Relaxed structures: AlTaS4

In AlTaS4, every S atom was replaced by O, Se or Te. Each began in the structure of AlTaS4, and the atoms and the lattice relaxed within its symmetry.

AlTaS4 (P-6m2), unstable to distortion according to a learned potential, relaxed in PBE+D3(BJ) (GPAW):
{"group": "P-6m2", "cell": {"a": 3.365, "c": 21.79}, "sites": [["Al", "1a", 0, 0, 0], ["Al", "1d", "1/3", "2/3", 0.5], ["S", "2g", 0, 0, 0.4363], ["S", "2h", "1/3", "2/3", 0.0637], ["S", "2i", "2/3", "1/3", 0.177], ["S", "2i", "2/3", "1/3", 0.3185], ["Ta", "2g", 0, 0, 0.2476]]}

AlTaO4 (P-6m2), unstable to distortion according to a learned potential, relaxed in PBE+D3(BJ) (GPAW):
{"group": "P-6m2", "cell": {"a": 2.925, "c": 18.312}, "sites": [["Al", "1a", 0, 0, 0], ["Al", "1d", "1/3", "2/3", 0.5], ["O", "2g", 0, 0, 0.4445], ["O", "2h", "1/3", "2/3", 0.0554], ["O", "2i", "2/3", "1/3", 0.1907], ["O", "2i", "2/3", "1/3", 0.3207], ["Ta", "2g", 0, 0, 0.256]]}

AlTaSe4 (P-6m2), held on the lattice of AlTaS4, relaxed in PBE+D3(BJ) (GPAW):
{"group": "P-6m2", "cell": {"a": 3.365, "c": 21.792}, "sites": [["Al", "1a", 0, 0, 0], ["Al", "1d", "1/3", "2/3", 0.5], ["Se", "2g", 0, 0, 0.4303], ["Se", "2h", "1/3", "2/3", 0.069], ["Se", "2i", "2/3", "1/3", 0.1719], ["Se", "2i", "2/3", "1/3", 0.3237], ["Ta", "2g", 0, 0, 0.2474]]}
